Relaxed structures: TiMoN

Films of TiMoN with (100) faces were cut to different thicknesses. Each has the bulk's composition, and bare surfaces. The in-plane lattice was held at the bulk's, and all atoms relaxed.

The (100) surface of TiMoN (I-4m2), 4.2 Å film, relaxed in PBEsol (Quantum ESPRESSO):
12
Lattice="7.9441 0 0 0 4.2004 0 0 0 15.1002" pbc="T T F"
N 5.872 0 6.137
N 0.063 2.1 6.288
Ti 5.977 2.1 6.369
Mo 7.867 0 6.548
Ti 2.068 2.1 6.743
Mo 3.972 0 6.75
Mo -0.001 2.1 8.35
Ti 6.04 0 8.357
Mo 3.895 2.1 8.552
Ti 2.005 0 8.731
N 4.035 0 8.813
N 1.9 2.1 8.964

The (100) surface of TiMoN (I-4m2), 6.3 Å film, relaxed in PBEsol (Quantum ESPRESSO):
18
Lattice="7.9441 0 0 0 4.2004 0 0 0 17.2004" pbc="T T F"
N 5.899 0 6.308
N 0.057 2.1 6.379
Mo 7.908 0 6.546
Ti 5.986 2.1 6.485
Mo 3.934 0 6.631
Ti 2.079 2.1 6.634
Ti 1.759 0 8.6
N 3.917 0 8.6
Ti 6.019 0 8.6
N 2.02 2.1 8.6
Mo 4.184 2.1 8.6
Mo 7.828 2.1 8.6
Mo 3.934 0 10.57
Ti 2.079 2.1 10.567
Mo 7.908 0 10.654
Ti 5.986 2.1 10.715
N 0.057 2.1 10.821
N 5.899 0 10.893

The (100) surface of TiMoN (I-4m2), 8.4 Å film, relaxed in PBEsol (Quantum ESPRESSO):
24
Lattice="7.9441 0 0 0 4.2004 0 0 0 19.3006" pbc="T T F"
N 5.886 0 6.246
N 0.059 2.1 6.335
Ti 5.983 2.1 6.445
Mo 7.889 0 6.53
Mo 3.949 0 6.677
Ti 2.06 2.1 6.651
Mo 7.834 2.1 8.533
Ti 1.858 0 8.634
Ti 6.052 0 8.589
N 2.002 2.1 8.645
Mo 4.115 2.1 8.579
N 3.949 0 8.669
N 7.922 2.1 10.631
Mo 0.143 0 10.721
N 5.974 0 10.656
Ti 2.08 2.1 10.712
Ti 5.83 2.1 10.666
Mo 3.862 0 10.767
Ti 6.032 0 12.65
Mo 7.922 2.1 12.624
Mo 3.917 2.1 12.771
Ti 2.011 0 12.856
N 4.031 0 12.965
N 1.914 2.1 13.055
